Relaxed structures: InGaAl2O6

In InGaAl2O6, a fraction x of the In atoms was replaced by Sc. Every composition used one cell of 20 atoms with 2 of these sites, and the atoms and the lattice relaxed.

ScGaAl2O6 (Cm), relaxed in PBEsol (VASP):
{"group": "Cm", "cell": {"a": 12.256, "b": 3.041, "c": 5.823, "beta": 103.4}, "sites": [["Al", "2a", 0.0871, 0, 0.7896], ["Al", "2a", 0.3454, 0, 0.6877], ["Ga", "2a", 0.401, 0.5, 0.1988], ["O", "2a", 0.0067, 0.5, 0.744], ["O", "2a", 0.1629, 0, 0.0888], ["O", "2a", 0.1779, 0, 0.5864], ["O", "2a", 0.3329, 0.5, 0.4541], ["O", "2a", 0.3425, 0.5, 0.8806], ["O", "2a", 0.487, 0, 0.2531], ["Sc", "2a", 0.1561, 0.5, 0.317]]}
